Relaxed structures: HfTiNb2C2N2

A uniaxial stress strained HfTiNb2C2N2 along [11-20]. Positive strain is tensile. The atoms and the rest of the lattice relaxed, so that the only stress is the imposed one.

HfTiNb2C2N2 (P3m1), relaxed in r2SCAN (VASP):
{"group": "P3m1", "cell": {"a": 3.073, "c": 10.698}, "sites": [["C", "1b", "1/3", "2/3", 0.5049], ["C", "1b", "1/3", "2/3", 0.9943], ["Hf", "1a", 0, 0, 0.1213], ["N", "1b", "1/3", "2/3", 0.2545], ["N", "1b", "1/3", "2/3", 0.7455], ["Nb", "1c", "2/3", "1/3", 0.3845], ["Nb", "1c", "2/3", "1/3", 0.8734], ["Ti", "1a", 0, 0, 0.6215]]}

HfTiNb2C2N2 (P3m1), relaxed in LDA (VASP):
{"group": "P3m1", "cell": {"a": 3.039, "c": 10.537}, "sites": [["C", "1b", "1/3", "2/3", 0.5053], ["C", "1b", "1/3", "2/3", 0.9933], ["Hf", "1a", 0, 0, 0.1223], ["N", "1b", "1/3", "2/3", 0.2559], ["N", "1b", "1/3", "2/3", 0.745], ["Nb", "1c", "2/3", "1/3", 0.3841], ["Nb", "1c", "2/3", "1/3", 0.8715], ["Ti", "1a", 0, 0, 0.6226]]}

HfTiNb2C2N2 (P3m1), relaxed in AM05 (SIESTA):
{"group": "P3m1", "cell": {"a": 3.056, "c": 10.627}, "sites": [["C", "1b", "1/3", "2/3", 0.5051], ["C", "1b", "1/3", "2/3", 0.9933], ["Hf", "1a", 0, 0, 0.1217], ["N", "1b", "1/3", "2/3", 0.2559], ["N", "1b", "1/3", "2/3", 0.7452], ["Nb", "1c", "2/3", "1/3", 0.3846], ["Nb", "1c", "2/3", "1/3", 0.8723], ["Ti", "1a", 0, 0, 0.622]]}

HfTiNb2C2N2 (P3m1), -1% uniaxial strain along [11-20], relaxed in r2SCAN (VASP):
{"group": "Cm", "cell": {"a": 5.337, "b": 3.042, "c": 10.716, "beta": 90.04}, "sites": [["C", "2a", 0.0003, 0, 0.5051], ["C", "2a", 0.4996, 0.5, 0.9943], ["Hf", "2a", 0.3331, 0, 0.1213], ["N", "2a", 0.0001, 0, 0.2546], ["N", "2a", 0.4995, 0.5, 0.7454], ["Nb", "2a", 0.1661, 0.5, 0.8734], ["Nb", "2a", 0.1668, 0.5, 0.3845], ["Ti", "2a", 0.3344, 0, 0.6215]]}

HfTiNb2C2N2 (P3m1), -1% uniaxial strain along [11-20], relaxed in LDA (VASP):
{"group": "Cm", "cell": {"a": 5.277, "b": 3.008, "c": 10.557, "beta": 90.02}, "sites": [["C", "2a", 0.0002, 0, 0.5055], ["C", "2a", 0.4997, 0.5, 0.9933], ["Hf", "2a", 0.3328, 0, 0.1223], ["N", "2a", 0.4997, 0.5, 0.7449], ["N", "2a", 0.5, 0.5, 0.2559], ["Nb", "2a", 0.1666, 0.5, 0.8715], ["Nb", "2a", 0.167, 0.5, 0.3842], ["Ti", "2a", 0.334, 0, 0.6225]]}

HfTiNb2C2N2 (P3m1), -1% uniaxial strain along [11-20], relaxed in AM05 (SIESTA):
{"group": "Cm", "cell": {"a": 5.307, "b": 3.026, "c": 10.647, "beta": 90.04}, "sites": [["C", "2a", 0.0002, 0, 0.5052], ["C", "2a", 0.4998, 0.5, 0.9933], ["Hf", "2a", 0.333, 0, 0.1217], ["N", "2a", 0.4996, 0.5, 0.7451], ["N", "2a", 0.4999, 0.5, 0.256], ["Nb", "2a", 0.1665, 0.5, 0.8722], ["Nb", "2a", 0.1669, 0.5, 0.3846], ["Ti", "2a", 0.334, 0, 0.622]]}

HfTiNb2C2N2 (P3m1), +1% uniaxial strain along [11-20], relaxed in r2SCAN (VASP):
{"group": "Cm", "cell": {"a": 5.307, "b": 3.104, "c": 10.684, "beta": 90.05}, "sites": [["C", "2a", 0.0002, 0, 0.5048], ["C", "2a", 0.4997, 0.5, 0.9943], ["Hf", "2a", 0.1664, 0.5, 0.1213], ["N", "2a", 0, 0, 0.2545], ["N", "2a", 0.4995, 0.5, 0.7456], ["Nb", "2a", 0.3329, 0, 0.8735], ["Nb", "2a", 0.3334, 0, 0.3845], ["Ti", "2a", 0.1678, 0.5, 0.6215]]}

HfTiNb2C2N2 (P3m1), +1% uniaxial strain along [11-20], relaxed in LDA (VASP):
{"group": "Cm", "cell": {"a": 5.249, "b": 3.069, "c": 10.518, "beta": 90.04}, "sites": [["C", "2a", 0.0003, 0, 0.5052], ["C", "2a", 0.4997, 0.5, 0.9933], ["Hf", "2a", 0.1662, 0.5, 0.1224], ["N", "2a", 0, 0, 0.2558], ["N", "2a", 0.4996, 0.5, 0.7451], ["Nb", "2a", 0.3331, 0, 0.8715], ["Nb", "2a", 0.3336, 0, 0.3841], ["Ti", "2a", 0.1674, 0.5, 0.6226]]}

HfTiNb2C2N2 (P3m1), +1% uniaxial strain along [11-20], relaxed in AM05 (SIESTA):
{"group": "Cm", "cell": {"a": 5.28, "b": 3.087, "c": 10.611, "beta": 90.04}, "sites": [["C", "2a", 0.0002, 0, 0.505], ["C", "2a", 0.4997, 0.5, 0.9933], ["Hf", "2a", 0.1664, 0.5, 0.1217], ["N", "2a", 0.4997, 0.5, 0.7453], ["N", "2a", 0.4999, 0.5, 0.2559], ["Nb", "2a", 0.3332, 0, 0.8723], ["Nb", "2a", 0.3336, 0, 0.3846], ["Ti", "2a", 0.1674, 0.5, 0.622]]}

HfTiNb2C2N2 (P3m1), +2% uniaxial strain along [11-20], relaxed in r2SCAN (VASP):
{"group": "Cm", "cell": {"a": 5.292, "b": 3.134, "c": 10.669, "beta": 90.12}, "sites": [["C", "2a", 0.0005, 0, 0.5047], ["C", "2a", 0.4993, 0.5, 0.9943], ["Hf", "2a", 0.1663, 0.5, 0.1213], ["N", "2a", 0.0001, 0, 0.2544], ["N", "2a", 0.4989, 0.5, 0.7457], ["Nb", "2a", 0.3322, 0, 0.8735], ["Nb", "2a", 0.3334, 0, 0.3846], ["Ti", "2a", 0.1692, 0.5, 0.6215]]}

HfTiNb2C2N2 (P3m1), +2% uniaxial strain along [11-20], relaxed in LDA (VASP):
{"group": "Cm", "cell": {"a": 5.234, "b": 3.099, "c": 10.502, "beta": 90.07}, "sites": [["C", "2a", 0.0004, 0, 0.5051], ["C", "2a", 0.4995, 0.5, 0.9933], ["Hf", "2a", 0.1659, 0.5, 0.1224], ["N", "2a", 0, 0, 0.2558], ["N", "2a", 0.4992, 0.5, 0.7452], ["Nb", "2a", 0.333, 0, 0.8715], ["Nb", "2a", 0.3339, 0, 0.3841], ["Ti", "2a", 0.1681, 0.5, 0.6226]]}

HfTiNb2C2N2 (P3m1), +2% uniaxial strain along [11-20], relaxed in AM05 (SIESTA):
{"group": "Cm", "cell": {"a": 5.265, "b": 3.117, "c": 10.593, "beta": 90.07}, "sites": [["C", "2a", 0.0001, 0, 0.5049], ["C", "2a", 0.4997, 0.5, 0.9933], ["Hf", "2a", 0.166, 0.5, 0.1217], ["N", "2a", 0.4995, 0.5, 0.7454], ["N", "2a", 0.4998, 0.5, 0.2559], ["Nb", "2a", 0.3333, 0, 0.8722], ["Nb", "2a", 0.3335, 0, 0.3846], ["Ti", "2a", 0.168, 0.5, 0.622]]}

HfTiNb2C2N2 (P3m1), +2% uniaxial strain along [11-20], other dimensions held, relaxed in r2SCAN (VASP):
{"group": "Cm", "cell": {"a": 5.322, "b": 3.134, "c": 10.698, "beta": 90.0}, "sites": [["C", "2a", 0.0003, 0, 0.5046], ["C", "2a", 0.4995, 0.5, 0.9943], ["Hf", "2a", 0.1665, 0.5, 0.1212], ["N", "2a", 0, 0, 0.2544], ["N", "2a", 0.4993, 0.5, 0.7459], ["Nb", "2a", 0.3325, 0, 0.8737], ["Nb", "2a", 0.3332, 0, 0.3846], ["Ti", "2a", 0.1687, 0.5, 0.6214]]}

HfTiNb2C2N2 (P3m1), +2% uniaxial strain along [11-20], other dimensions held, relaxed in LDA (VASP):
{"group": "Cm", "cell": {"a": 5.263, "b": 3.099, "c": 10.537, "beta": 90.0}, "sites": [["C", "2a", 0.0002, 0, 0.505], ["C", "2a", 0.4996, 0.5, 0.9933], ["Hf", "2a", 0.1661, 0.5, 0.1223], ["N", "2a", 0.4995, 0.5, 0.7454], ["N", "2a", 0.5, 0.5, 0.2558], ["Nb", "2a", 0.333, 0, 0.8717], ["Nb", "2a", 0.3336, 0, 0.3841], ["Ti", "2a", 0.168, 0.5, 0.6225]]}

HfTiNb2C2N2 (P3m1), +2% uniaxial strain along [11-20], other dimensions held, relaxed in AM05 (SIESTA):
{"group": "Cm", "cell": {"a": 5.293, "b": 3.117, "c": 10.628, "beta": 90.0}, "sites": [["C", "2a", 0.0003, 0, 0.5048], ["C", "2a", 0.4995, 0.5, 0.9933], ["Hf", "2a", 0.1661, 0.5, 0.1215], ["N", "2a", 0.0001, 0, 0.2559], ["N", "2a", 0.4993, 0.5, 0.7456], ["Nb", "2a", 0.3329, 0, 0.8724], ["Nb", "2a", 0.3338, 0, 0.3846], ["Ti", "2a", 0.168, 0.5, 0.6218]]}
